Relaxed structures: Rb3HCl2

In Rb3HCl2, every Rb atom was replaced by Na or K. Each began in the structure of Rb3HCl2, and the atoms and the lattice relaxed within its symmetry.

Rb3HCl2 (P-3m1), relaxed in GAM (VASP):
{"group": "P-3m1", "cell": {"a": 4.571, "c": 11.257}, "sites": [["Cl", "2d", "1/3", "2/3", 0.8247], ["H", "1b", 0, 0, 0.5], ["Rb", "1a", 0, 0, 0], ["Rb", "2d", "1/3", "2/3", 0.3504]]}

Rb3HCl2 (P-3m1), relaxed in r2SCAN+rVV10 (VASP):
{"group": "P-3m1", "cell": {"a": 4.501, "c": 11.092}, "sites": [["Cl", "2d", "1/3", "2/3", 0.8234], ["H", "1b", 0, 0, 0.5], ["Rb", "1a", 0, 0, 0], ["Rb", "2d", "1/3", "2/3", 0.3532]]}

Na3HCl2 (P-3m1), relaxed in GAM (VASP):
{"group": "P-3m1", "cell": {"a": 3.894, "c": 9.533}, "sites": [["Cl", "2d", "1/3", "2/3", 0.8221], ["H", "1b", 0, 0, 0.5], ["Na", "1a", 0, 0, 0], ["Na", "2d", "1/3", "2/3", 0.3549]]}

Na3HCl2 (P-3m1), relaxed in r2SCAN+rVV10 (VASP):
{"group": "P-3m1", "cell": {"a": 3.782, "c": 9.272}, "sites": [["Cl", "2d", "1/3", "2/3", 0.8218], ["H", "1b", 0, 0, 0.5], ["Na", "1a", 0, 0, 0], ["Na", "2d", "1/3", "2/3", 0.3572]]}

K3HCl2 (P-3m1), relaxed in PBEsol (our DFT code):
{"group": "P-3m1", "cell": {"a": 4.282, "c": 10.536}, "sites": [["Cl", "2d", "1/3", "2/3", 0.8238], ["H", "1b", 0, 0, 0.5], ["K", "1a", 0, 0, 0], ["K", "2d", "1/3", "2/3", 0.3521]]}

K3HCl2 (P-3m1), relaxed in GAM (VASP):
{"group": "P-3m1", "cell": {"a": 4.359, "c": 10.73}, "sites": [["Cl", "2d", "1/3", "2/3", 0.8245], ["H", "1b", 0, 0, 0.5], ["K", "1a", 0, 0, 0], ["K", "2d", "1/3", "2/3", 0.3509]]}

K3HCl2 (P-3m1), relaxed in r2SCAN+rVV10 (VASP):
{"group": "P-3m1", "cell": {"a": 4.279, "c": 10.541}, "sites": [["Cl", "2d", "1/3", "2/3", 0.8235], ["H", "1b", 0, 0, 0.5], ["K", "1a", 0, 0, 0], ["K", "2d", "1/3", "2/3", 0.3532]]}

K3HCl2 (P-3m1), held on the lattice of Rb3HCl2, relaxed in r2SCAN (our DFT code):
{"group": "P-3m1", "cell": {"a": 4.547, "c": 11.189}, "sites": [["Cl", "2d", "1/3", "2/3", 0.8283], ["H", "1b", 0, 0, 0.5], ["K", "1a", 0, 0, 0], ["K", "2d", "1/3", "2/3", 0.3437]]}

K3HCl2 (P-3m1), held on the lattice of Rb3HCl2, relaxed in PBEsol (our DFT code):
{"group": "P-3m1", "cell": {"a": 4.495, "c": 11.065}, "sites": [["Cl", "2d", "1/3", "2/3", 0.8276], ["H", "1b", 0, 0, 0.5], ["K", "1a", 0, 0, 0], ["K", "2d", "1/3", "2/3", 0.3445]]}

K3HCl2 (P-3m1), held on the lattice of Rb3HCl2, relaxed in GAM (VASP):
{"group": "P-3m1", "cell": {"a": 4.571, "c": 11.257}, "sites": [["Cl", "2d", "1/3", "2/3", 0.8284], ["H", "1b", 0, 0, 0.5], ["K", "1a", 0, 0, 0], ["K", "2d", "1/3", "2/3", 0.3435]]}

K3HCl2 (P-3m1), held on the lattice of Rb3HCl2, relaxed in r2SCAN+rVV10 (VASP):
{"group": "P-3m1", "cell": {"a": 4.502, "c": 11.091}, "sites": [["Cl", "2d", "1/3", "2/3", 0.8282], ["H", "1b", 0, 0, 0.5], ["K", "1a", 0, 0, 0], ["K", "2d", "1/3", "2/3", 0.3443]]}
